WCuAl4 (Cmme)

This crystal was derived from TiCuAl4 (Cmme; itself made from Al2Cu by substitution) by replacing Ti by W.

How was it computed?
The DFT code relaxed the cell in PBEsol, with the DFT code's soft PAW datasets, plane waves to 420 eV, Gaussian smearing of 0.1 eV. That geometry also served for r2SCAN+SOC. A copy was also relaxed with the machine-learned potential PET-MAD-S 1.6.

Computing times, on virtual CPUs of a shared Intel Xeon (Granite Rapids) server
Method | k-points | Work | Runs | Total CPU time
PBEsol | 8×8×4 | 3 cells of 12 atoms, relaxed | 21 | 9.1 min
r2SCAN+SOC | 8×8×4 | 3 cells of 12 atoms, fixed geometry | 11 | 52 min
PET-MAD-S 1.6 | n/a | 3 cells of 12 atoms, relaxed, with phonons and elastic constants | 134 | 2.3 min
This crystal was computed as one of a series. A total includes any relaxation, mostly from another method's geometry, and further runs for band edges, spin states, other properties or references, whose cells and meshes can differ.

The density of states is a broadened average over interpolated bands, and can be 20% or more from the value at the Fermi level itself.

Where are the atoms?
The crystal is orthorhombic (Cmme). Its primitive cell in POSCAR format:
WCuAl4
1.0
2.5259 -4.4712 0
2.5259 4.4712 0
0 0 8.5895
Al W Cu
8 2 2
Direct
0.917 0.083 0.7385
0.25 0.75 0.5712
0.25 0.75 0.9128
0.583 0.417 0.7385
0.417 0.583 0.2615
0.75 0.25 0.0872
0.75 0.25 0.4288
0.083 0.917 0.2615
0.75 0.75 0
0.25 0.25 0
0.25 0.25 0.5
0.75 0.75 0.5

What is known of its stability?
At 0 K, PET-MAD-S 1.6 finds a vibration that is very soft or unstable. In PBEsol it is unstable against its elements.

What does the calculation predict?
Property | Method and value
Formation energy (eV/atom) | PBEsol gives 0.046, PET-MAD-S 1.6 gives 0.047
Volume per atom (Å³) | PBEsol gives 16.17, PET-MAD-S 1.6 gives 16.11
Bulk modulus (GPa) | PET-MAD-S 1.6 gives 100
Density of states within 0.4 eV of E_F (states/eV per atom) | PBEsol gives 0.52, r2SCAN+SOC gives 0.47

It has no band gap in PBEsol. The force field EAM disagrees on the volume per atom, giving 17.93 Å³.